Relaxed structures: Ge3N4

The amount of C in Ge3N4 was varied, by putting it in place of one N atom in cells of 28 and 14 atoms. In each cell the atoms and the lattice relaxed.

Ge3N4 (Fd-3m), relaxed in PBE+D3 (Quantum ESPRESSO):
{"group": "Fd-3m", "origin": 2, "cell": {"a": 8.28}, "sites": [["Ge", "8b", 0.125, 0.125, 0.625], ["Ge", "16c", 0, 0, 0], ["N", "32e", 0.0081, 0.0081, 0.2419]]}

C substituting for N in Ge3N4 (Fd-3m), 6.25% C, spin-polarized, relaxed in PBE (VASP):
28
Lattice="-4.1511 0 4.1511 -4.1799 -0.018 -4.1799 -0.018 -8.3559 -0.018" pbc="T T T"
Ge -4.194 -8.355 -4.194
N -3.218 -5.169 -3.218
N -5.159 -3.233 -3.207
N -5.295 -7.242 -3.074
Ge -5.231 -5.24 -3.15
Ge -3.145 -3.157 -3.145
N -3.077 -1.127 -3.077
Ge -2.103 -6.267 -2.103
Ge -6.252 -2.119 -2.101
Ge -5.222 -7.303 -1.071
N -7.225 -7.242 -1.144
N -5.291 -5.304 -1.14
Ge -7.301 -5.24 -1.08
N -3.09 -3.095 -1.135
Ge -1.063 -3.138 -1.063
Ge -3.135 -1.062 -1.07
C -1.106 -1.119 -1.106
N -3.215 -7.377 -0.994
N -0.986 -5.152 -0.986
N -7.358 -3.233 -1.007
N -5.137 -0.982 -0.986
Ge -4.183 -4.199 -0.032
N -5.146 -7.377 0.936
Ge -3.13 -7.311 1.021
Ge -5.221 -1.062 1.016
N -3.176 -0.984 0.975
N -3.066 -5.298 1.085
N -5.286 -3.095 1.061

C substituting for N in Ge3N4 (Fd-3m), 12.5% C, relaxed in PBE (VASP):
14
Lattice="0.0508 4.2078 4.2078 4.2078 0.0508 4.2078 4.2078 4.2078 0.0508" pbc="T T T"
Ge 0 0 0
Ge 2.121 2.121 2.121
Ge 5.27 3.174 3.174
Ge 3.174 5.27 3.174
N 3.255 3.255 3.255
N 5.216 5.216 3.269
N 5.216 3.269 5.216
N 3.269 5.216 5.216
Ge 3.174 3.174 5.27
Ge 5.292 5.292 5.292
N 7.313 5.367 5.367
N 5.367 7.313 5.367
N 5.367 5.367 7.313
C 7.349 7.349 7.349

C substituting for N in Ge3N4 (Fd-3m), 12.5% C, relaxed in PBE+D3 (Quantum ESPRESSO):
14
Lattice="0.0499 4.1914 4.1914 4.1914 0.0499 4.1914 4.1914 4.1914 0.0499" pbc="T T T"
Ge 0.001 0.001 0.001
Ge 2.113 2.113 2.113
N 3.239 3.239 3.239
Ge 5.249 3.162 3.162
Ge 3.162 5.249 3.162
N 5.196 5.196 3.254
Ge 3.162 3.162 5.249
N 5.196 3.254 5.196
N 3.254 5.196 5.196
Ge 5.271 5.271 5.271
N 7.284 5.345 5.345
N 5.345 7.284 5.345
N 5.345 5.345 7.284
C 7.321 7.321 7.321
